Relaxed structures: NaCO2

A uniaxial stress strained NaCO2 along [010]. Positive strain is tensile. The atoms and the rest of the lattice relaxed, so that the only stress is the imposed one.

NaCO2 (P21/c), relaxed in PBEsol (VASP):
{"group": "P2_1/c", "cell": {"a": 3.46, "b": 5.264, "c": 10.423, "beta": 92.6}, "sites": [["C", "4e", 0.114, 0.5432, 0.5632], ["Na", "4e", 0.3007, 0.5566, 0.8557], ["O", "4e", 0.1664, 0.1207, 0.1512], ["O", "4e", 0.2289, 0.7289, 0.068]]}

NaCO2 (P21/c), relaxed in WC (SIESTA):
{"group": "P2_1/c", "cell": {"a": 3.473, "b": 5.267, "c": 10.397, "beta": 91.89}, "sites": [["C", "4e", 0.1148, 0.5428, 0.5637], ["Na", "4e", 0.3012, 0.5567, 0.8553], ["O", "4e", 0.1679, 0.1238, 0.1517], ["O", "4e", 0.229, 0.7273, 0.0691]]}

NaCO2 (P21/c), -1% uniaxial strain along [010], relaxed in PBEsol (VASP):
{"group": "P2_1/c", "cell": {"a": 3.485, "b": 5.211, "c": 10.438, "beta": 92.68}, "sites": [["C", "4e", 0.1148, 0.543, 0.563], ["Na", "4e", 0.2999, 0.5556, 0.8554], ["O", "4e", 0.1652, 0.1223, 0.151], ["O", "4e", 0.2329, 0.7278, 0.0674]]}

NaCO2 (P21/c), -1% uniaxial strain along [010], relaxed in WC (SIESTA):
{"group": "P2_1/c", "cell": {"a": 3.498, "b": 5.215, "c": 10.409, "beta": 91.93}, "sites": [["C", "4e", 0.1156, 0.5425, 0.5634], ["Na", "4e", 0.3005, 0.5556, 0.8552], ["O", "4e", 0.1667, 0.1256, 0.1515], ["O", "4e", 0.2326, 0.7262, 0.0685]]}

NaCO2 (P21/c), -0.5% uniaxial strain along [010], relaxed in PBEsol (VASP):
{"group": "P2_1/c", "cell": {"a": 3.472, "b": 5.237, "c": 10.431, "beta": 92.65}, "sites": [["C", "4e", 0.1144, 0.5431, 0.5631], ["Na", "4e", 0.3001, 0.556, 0.8556], ["O", "4e", 0.166, 0.1215, 0.1511], ["O", "4e", 0.2308, 0.7283, 0.0677]]}

NaCO2 (P21/c), -0.5% uniaxial strain along [010], relaxed in WC (SIESTA):
{"group": "P2_1/c", "cell": {"a": 3.486, "b": 5.242, "c": 10.402, "beta": 91.9}, "sites": [["C", "4e", 0.1152, 0.5426, 0.5636], ["Na", "4e", 0.3008, 0.5561, 0.8553], ["O", "4e", 0.1673, 0.1247, 0.1516], ["O", "4e", 0.2309, 0.7268, 0.0688]]}

NaCO2 (P21/c), +0.5% uniaxial strain along [010], relaxed in PBEsol (VASP):
{"group": "P2_1/c", "cell": {"a": 3.449, "b": 5.29, "c": 10.416, "beta": 92.57}, "sites": [["C", "4e", 0.1136, 0.5433, 0.5633], ["Na", "4e", 0.3011, 0.5571, 0.8558], ["O", "4e", 0.1669, 0.1198, 0.1512], ["O", "4e", 0.2271, 0.7295, 0.0683]]}

NaCO2 (P21/c), +0.5% uniaxial strain along [010], relaxed in WC (SIESTA):
{"group": "P2_1/c", "cell": {"a": 3.461, "b": 5.294, "c": 10.391, "beta": 91.87}, "sites": [["C", "4e", 0.1145, 0.5429, 0.5638], ["Na", "4e", 0.3014, 0.5572, 0.8554], ["O", "4e", 0.1687, 0.123, 0.1517], ["O", "4e", 0.227, 0.7279, 0.0694]]}

NaCO2 (P21/c), +1% uniaxial strain along [010], relaxed in PBEsol (VASP):
{"group": "P2_1/c", "cell": {"a": 3.437, "b": 5.316, "c": 10.408, "beta": 92.55}, "sites": [["C", "4e", 0.1132, 0.5435, 0.5634], ["Na", "4e", 0.3015, 0.5577, 0.8559], ["O", "4e", 0.1675, 0.119, 0.1513], ["O", "4e", 0.2252, 0.73, 0.0686]]}

NaCO2 (P21/c), +1% uniaxial strain along [010], relaxed in WC (SIESTA):
{"group": "P2_1/c", "cell": {"a": 3.449, "b": 5.321, "c": 10.386, "beta": 91.87}, "sites": [["C", "4e", 0.1141, 0.5431, 0.5639], ["Na", "4e", 0.3018, 0.5577, 0.8555], ["O", "4e", 0.1691, 0.122, 0.1518], ["O", "4e", 0.2253, 0.7285, 0.0696]]}

NaCO2 (P21/c), +1% uniaxial strain along [010], other dimensions held, relaxed in PBEsol (VASP):
{"group": "P2_1/c", "cell": {"a": 3.46, "b": 5.316, "c": 10.423, "beta": 92.6}, "sites": [["C", "4e", 0.1134, 0.5432, 0.5633], ["Na", "4e", 0.3007, 0.5572, 0.856], ["O", "4e", 0.1665, 0.1192, 0.1512], ["O", "4e", 0.2265, 0.7306, 0.0683]]}

NaCO2 (P21/c), +1% uniaxial strain along [010], other dimensions held, relaxed in WC (SIESTA):
{"group": "P2_1/c", "cell": {"a": 3.472, "b": 5.321, "c": 10.399, "beta": 91.9}, "sites": [["C", "4e", 0.1141, 0.5428, 0.5638], ["Na", "4e", 0.3011, 0.5573, 0.8555], ["O", "4e", 0.168, 0.1223, 0.1517], ["O", "4e", 0.2264, 0.729, 0.0694]]}
